Relaxed structures: RuPtNi2Al4

Films of RuPtNi2Al4 with (110) faces were cut to different thicknesses. Each has the bulk's composition, and bare surfaces. The in-plane lattice was held at the bulk's, and all atoms relaxed.

RuPtNi2Al4 (P4mm), relaxed in PBEsol:
{"group": "P4mm", "cell": {"a": 2.998, "c": 11.36}, "sites": [["Al", "1a", 0, 0, 0.235], ["Al", "1a", 0, 0, 0.5104], ["Al", "1a", 0, 0, 0.7566], ["Al", "1a", 0, 0, 0.9983], ["Ni", "1b", 0.5, 0.5, 0.1182], ["Ni", "1b", 0.5, 0.5, 0.8817], ["Pt", "1b", 0.5, 0.5, 0.368], ["Ru", "1b", 0.5, 0.5, 0.6319]]}

RuPtNi2Al4 (P4mm), relaxed in r2SCAN+rVV10:
{"group": "P4mm", "cell": {"a": 2.999, "c": 11.32}, "sites": [["Al", "1a", 0, 0, 0.235], ["Al", "1a", 0, 0, 0.5103], ["Al", "1a", 0, 0, 0.7566], ["Al", "1a", 0, 0, 0.9984], ["Ni", "1b", 0.5, 0.5, 0.1182], ["Ni", "1b", 0.5, 0.5, 0.8822], ["Pt", "1b", 0.5, 0.5, 0.3674], ["Ru", "1b", 0.5, 0.5, 0.6318]]}

The (110) surface of RuPtNi2Al4 (P4mm), 4.2 Å film, relaxed in r2SCAN:
16
Lattice="11.34 0 0 0 4.2515 0 0 0 15.1216" pbc="T T F"
Al 8.603 2.126 6.444
Ru 4.199 0 6.496
Pt 7.201 0 6.499
Al 2.784 2.126 6.548
Al 5.634 2.126 6.524
Al 11.323 2.126 6.461
Ni 1.303 0 6.636
Ni 9.983 0 6.634
Ni 1.303 2.126 8.485
Ni 9.983 2.126 8.488
Al 2.784 0 8.573
Al 5.634 0 8.597
Ru 4.199 2.126 8.626
Pt 7.201 2.126 8.622
Al 8.603 0 8.678
Al 11.323 0 8.661

The (110) surface of RuPtNi2Al4 (P4mm), 4.2 Å film, relaxed in PBEsol:
16
Lattice="11.3601 0 0 0 4.2393 0 0 0 15.1216" pbc="T T F"
Al 8.616 2.12 6.426
Al 11.345 2.12 6.45
Ru 4.209 0 6.509
Pt 7.208 0 6.515
Al 2.794 2.12 6.528
Al 5.641 2.12 6.5
Ni 1.311 0 6.646
Ni 9.996 0 6.643
Ni 1.311 2.12 8.475
Ni 9.996 2.12 8.479
Al 2.794 0 8.594
Al 5.641 0 8.622
Ru 4.209 2.12 8.613
Pt 7.208 2.12 8.607
Al 8.616 0 8.696
Al 11.345 0 8.672

The (110) surface of RuPtNi2Al4 (P4mm), 4.2 Å film, relaxed in r2SCAN+rVV10:
16
Lattice="11.3203 0 0 0 4.241 0 0 0 15.1216" pbc="T T F"
Al 8.589 2.121 6.433
Ru 4.192 0 6.499
Pt 7.188 0 6.509
Al 2.778 2.121 6.542
Al 5.625 2.121 6.517
Al 11.304 2.121 6.453
Ni 1.301 0 6.642
Ni 9.965 0 6.641
Ni 1.301 2.121 8.479
Ni 9.965 2.121 8.48
Al 2.778 0 8.579
Al 5.625 0 8.605
Ru 4.192 2.121 8.623
Pt 7.188 2.121 8.613
Al 8.589 0 8.688
Al 11.304 0 8.669

The (110) surface of RuPtNi2Al4 (P4mm), 6.4 Å film, relaxed in r2SCAN:
24
Lattice="11.34 0 0 0 4.2515 0 0 0 17.2433" pbc="T T F"
Al 5.623 2.126 6.431
Al 8.602 2.126 6.373
Ru 4.187 0 6.519
Al 0.004 2.126 6.511
Al 2.764 2.126 6.516
Pt 7.191 0 6.558
Ni 9.984 0 6.647
Ni 1.337 0 6.673
Al 0.006 0 8.622
Al 2.814 0 8.622
Al 5.574 0 8.622
Al 8.613 0 8.622
Ni 1.342 2.126 8.622
Ru 4.206 2.126 8.622
Pt 7.17 2.126 8.622
Ni 9.958 2.126 8.622
Ni 1.337 0 10.57
Ni 9.984 0 10.596
Ru 4.187 0 10.725
Pt 7.191 0 10.685
Al 0.004 2.126 10.732
Al 2.764 2.126 10.727
Al 5.623 2.126 10.813
Al 8.602 2.126 10.87

The (110) surface of RuPtNi2Al4 (P4mm), 6.4 Å film, relaxed in PBEsol:
24
Lattice="11.3601 0 0 0 4.2393 0 0 0 17.2433" pbc="T T F"
Al 5.629 2.12 6.421
Al 8.617 2.12 6.371
Ru 4.197 0 6.531
Al 0.005 2.12 6.513
Al 2.774 2.12 6.509
Pt 7.195 0 6.566
Ni 9.997 0 6.645
Ni 1.347 0 6.674
Al 0.005 0 8.622
Al 2.815 0 8.622
Al 5.589 0 8.622
Al 8.632 0 8.622
Ni 1.348 2.12 8.622
Ru 4.215 2.12 8.622
Pt 7.181 2.12 8.622
Ni 9.974 2.12 8.622
Ni 1.347 0 10.569
Ni 9.997 0 10.598
Ru 4.197 0 10.712
Pt 7.195 0 10.677
Al 0.005 2.12 10.731
Al 2.774 2.12 10.734
Al 5.629 2.12 10.822
Al 8.617 2.12 10.872

The (110) surface of RuPtNi2Al4 (P4mm), 6.4 Å film, relaxed in r2SCAN+rVV10:
24
Lattice="11.3203 0 0 0 4.241 0 0 0 17.2433" pbc="T T F"
Al 5.614 2.121 6.429
Al 8.588 2.121 6.37
Ru 4.181 0 6.521
Al 0.003 2.121 6.509
Al 2.759 2.121 6.515
Pt 7.177 0 6.565
Ni 1.335 0 6.677
Ni 9.966 0 6.65
Al 0.006 0 8.622
Al 2.808 0 8.622
Al 5.565 0 8.622
Al 8.6 0 8.622
Ni 1.339 2.121 8.622
Ru 4.199 2.121 8.622
Pt 7.158 2.121 8.622
Ni 9.941 2.121 8.622
Ni 1.335 0 10.566
Ni 9.966 0 10.593
Ru 4.181 0 10.722
Pt 7.177 0 10.678
Al 0.003 2.121 10.734
Al 2.759 2.121 10.728
Al 5.614 2.121 10.815
Al 8.588 2.121 10.873

The (110) surface of RuPtNi2Al4 (P4mm), 8.5 Å film, relaxed in r2SCAN:
32
Lattice="11.34 0 0 0 4.2515 0 0 0 19.3649" pbc="T T F"
Al 5.622 2.126 6.426
Al 8.609 2.126 6.39
Ru 4.17 0 6.482
Pt 7.196 0 6.523
Al 2.757 2.126 6.539
Al 11.338 2.126 6.536
Ni 10.004 0 6.614
Ni 1.32 0 6.66
Al 5.569 0 8.542
Al 0.007 0 8.625
Al 2.808 0 8.594
Al 8.631 0 8.568
Ru 4.206 2.126 8.645
Ni 1.34 2.126 8.705
Pt 7.172 2.126 8.683
Ni 9.972 2.126 8.682
Ni 1.34 0 10.66
Ru 4.206 0 10.72
Pt 7.172 0 10.681
Ni 9.972 0 10.683
Al 0.007 2.126 10.74
Al 2.808 2.126 10.771
Al 5.569 2.126 10.823
Al 8.631 2.126 10.797
Ni 1.32 2.126 12.705
Al 2.757 0 12.825
Al 11.338 0 12.829
Pt 7.196 2.126 12.842
Ni 10.004 2.126 12.751
Al 5.622 0 12.938
Ru 4.17 2.126 12.883
Al 8.609 0 12.975

The (110) surface of RuPtNi2Al4 (P4mm), 8.5 Å film, relaxed in PBEsol:
32
Lattice="11.3601 0 0 0 4.2393 0 0 0 19.3649" pbc="T T F"
Al 5.628 2.12 6.417
Al 8.624 2.12 6.384
Ru 4.179 0 6.498
Pt 7.201 0 6.538
Al 0 2.12 6.534
Al 2.764 2.12 6.531
Ni 10.018 0 6.618
Ni 1.33 0 6.662
Al 0.008 0 8.628
Al 2.809 0 8.602
Al 5.581 0 8.553
Al 8.65 0 8.576
Ru 4.214 2.12 8.648
Ni 1.344 2.12 8.704
Pt 7.182 2.12 8.681
Ni 9.989 2.12 8.679
Ni 1.344 0 10.661
Ru 4.214 0 10.717
Pt 7.182 0 10.684
Ni 9.989 0 10.686
Al 0.008 2.12 10.737
Al 2.809 2.12 10.763
Al 5.581 2.12 10.812
Al 8.65 2.12 10.789
Ni 1.33 2.12 12.703
Ni 10.018 2.12 12.747
Al 0 0 12.831
Al 2.764 0 12.834
Pt 7.201 2.12 12.827
Al 5.628 0 12.948
Ru 4.179 2.12 12.867
Al 8.624 0 12.981

The (110) surface of RuPtNi2Al4 (P4mm), 8.5 Å film, relaxed in r2SCAN+rVV10:
32
Lattice="11.3203 0 0 0 4.241 0 0 0 19.3649" pbc="T T F"
Al 5.613 2.121 6.425
Al 8.594 2.121 6.39
Ru 4.163 0 6.487
Pt 7.182 0 6.537
Al 2.751 2.121 6.538
Al 11.319 2.121 6.535
Ni 9.986 0 6.624
Ni 1.319 0 6.667
Al 5.559 0 8.547
Al 0.007 0 8.631
Al 2.802 0 8.598
Al 8.618 0 8.576
Ru 4.199 2.121 8.645
Ni 1.339 2.121 8.703
Pt 7.158 2.121 8.684
Ni 9.955 2.121 8.679
Ni 1.339 0 10.662
Ru 4.199 0 10.72
Pt 7.158 0 10.681
Ni 9.955 0 10.686
Al 0.007 2.121 10.734
Al 2.802 2.121 10.767
Al 5.559 2.121 10.818
Al 8.618 2.121 10.789
Ni 1.319 2.121 12.698
Ni 9.986 2.121 12.741
Al 2.751 0 12.827
Al 11.319 0 12.83
Pt 7.182 2.121 12.828
Al 5.613 0 12.94
Ru 4.163 2.121 12.878
Al 8.594 0 12.975

The (110) surface of RuPtNi2Al4 (P4mm), 10.6 Å film, relaxed in r2SCAN:
40
Lattice="11.34 0 0 0 4.2515 0 0 0 21.4865" pbc="T T F"
Al 5.611 2.126 6.404
Al 8.61 2.126 6.393
Ru 4.165 0 6.481
Al 0.008 2.126 6.517
Al 2.747 2.126 6.51
Pt 7.196 0 6.552
Ni 1.316 0 6.674
Ni 10.004 0 6.657
Al 5.555 0 8.546
Al 2.799 0 8.603
Al 8.64 0 8.607
Ru 4.195 2.126 8.619
Ni 9.984 2.126 8.646
Al 0.015 0 8.664
Ni 1.34 2.126 8.679
Pt 7.172 2.126 8.671
Ni 1.353 0 10.743
Ru 4.196 0 10.743
Pt 7.165 0 10.743
Ni 9.989 0 10.743
Al 0.023 2.126 10.743
Al 2.793 2.126 10.743
Al 5.549 2.126 10.743
Al 8.67 2.126 10.743
Al 0.015 0 12.822
Ni 1.34 2.126 12.808
Pt 7.172 2.126 12.815
Ni 9.984 2.126 12.84
Al 2.799 0 12.883
Al 5.555 0 12.94
Al 8.64 0 12.88
Ru 4.195 2.126 12.868
Ni 1.316 0 14.812
Ni 10.004 0 14.829
Pt 7.196 0 14.934
Ru 4.165 0 15.005
Al 0.008 2.126 14.969
Al 2.747 2.126 14.976
Al 5.611 2.126 15.083
Al 8.61 2.126 15.093

The (110) surface of RuPtNi2Al4 (P4mm), 10.6 Å film, relaxed in PBEsol:
40
Lattice="11.3601 0 0 0 4.2393 0 0 0 21.4865" pbc="T T F"
Al 5.62 2.12 6.401
Al 8.625 2.12 6.395
Ru 4.175 0 6.5
Al 0.009 2.12 6.521
Al 2.754 2.12 6.506
Pt 7.2 0 6.572
Ni 1.326 0 6.679
Ni 10.018 0 6.663
Al 2.801 0 8.613
Al 5.567 0 8.56
Al 8.659 0 8.616
Ru 4.202 2.12 8.624
Al 0.016 0 8.669
Ni 1.347 2.12 8.682
Pt 7.181 2.12 8.676
Ni 10.001 2.12 8.65
Ni 1.36 0 10.743
Ru 4.203 0 10.743
Pt 7.17 0 10.743
Ni 10.005 0 10.743
Al 0.024 2.12 10.743
Al 2.795 2.12 10.743
Al 5.558 2.12 10.743
Al 8.688 2.12 10.743
Al 0.016 0 12.818
Ni 1.347 2.12 12.805
Pt 7.181 2.12 12.81
Ni 10.001 2.12 12.836
Al 2.801 0 12.874
Al 5.567 0 12.926
Al 8.659 0 12.871
Ru 4.202 2.12 12.862
Ni 1.326 0 14.807
Ni 10.018 0 14.824
Pt 7.2 0 14.915
Ru 4.175 0 14.987
Al 0.009 2.12 14.966
Al 2.754 2.12 14.981
Al 5.62 2.12 15.086
Al 8.625 2.12 15.092

The (110) surface of RuPtNi2Al4 (P4mm), 10.6 Å film, relaxed in r2SCAN+rVV10:
40
Lattice="11.3203 0 0 0 4.241 0 0 0 21.4865" pbc="T T F"
Al 5.603 2.121 6.406
Al 8.595 2.121 6.395
Ru 4.159 0 6.489
Al 0.007 2.121 6.518
Al 2.741 2.121 6.512
Pt 7.182 0 6.567
Ni 1.314 0 6.683
Ni 9.986 0 6.667
Al 2.793 0 8.609
Al 5.546 0 8.554
Al 8.627 0 8.615
Ru 4.188 2.121 8.622
Ni 9.966 2.121 8.648
Al 0.016 0 8.67
Ni 1.338 2.121 8.68
Pt 7.158 2.121 8.676
Ni 1.352 0 10.743
Ru 4.188 0 10.743
Pt 7.15 0 10.743
Ni 9.971 0 10.743
Al 0.023 2.121 10.743
Al 2.786 2.121 10.743
Al 5.539 2.121 10.743
Al 8.658 2.121 10.743
Al 0.016 0 12.816
Ni 1.338 2.121 12.806
Pt 7.158 2.121 12.81
Ni 9.966 2.121 12.838
Al 2.793 0 12.878
Al 5.546 0 12.933
Al 8.627 0 12.872
Ru 4.188 2.121 12.864
Ni 1.314 0 14.804
Ni 9.986 0 14.82
Pt 7.182 0 14.92
Ru 4.159 0 14.997
Al 0.007 2.121 14.968
Al 2.741 2.121 14.975
Al 5.603 2.121 15.081
Al 8.595 2.121 15.091
